Relaxed structures: BaTiO2S

In BaTiO2S, every Ti atom was replaced by Ge, Sn or Hf. Each began in the structure of BaTiO2S, and the atoms and the lattice relaxed within its symmetry.

BaGeO2S (P4/mmm), unstable to distortion according to a learned potential, relaxed in PBEsol (GPAW):
{"group": "P4/mmm", "cell": {"a": 4.102, "c": 4.648}, "sites": [["Ba", "1d", 0.5, 0.5, 0.5], ["Ge", "1a", 0, 0, 0], ["O", "2f", 0, 0.5, 0], ["S", "1b", 0, 0, 0.5]]}

BaSnO2S (P4/mmm), unstable to distortion according to a learned potential, relaxed in PBEsol (GPAW):
{"group": "P4/mmm", "cell": {"a": 4.225, "c": 4.967}, "sites": [["Ba", "1d", 0.5, 0.5, 0.5], ["O", "2f", 0, 0.5, 0], ["S", "1b", 0, 0, 0.5], ["Sn", "1a", 0, 0, 0]]}

BaGeO2S (P4/mmm), held on the lattice of BaTiO2S, relaxed in PBEsol (GPAW):
{"group": "P4/mmm", "cell": {"a": 4.085, "c": 4.761}, "sites": [["Ba", "1d", 0.5, 0.5, 0.5], ["Ge", "1a", 0, 0, 0], ["O", "2f", 0, 0.5, 0], ["S", "1b", 0, 0, 0.5]]}
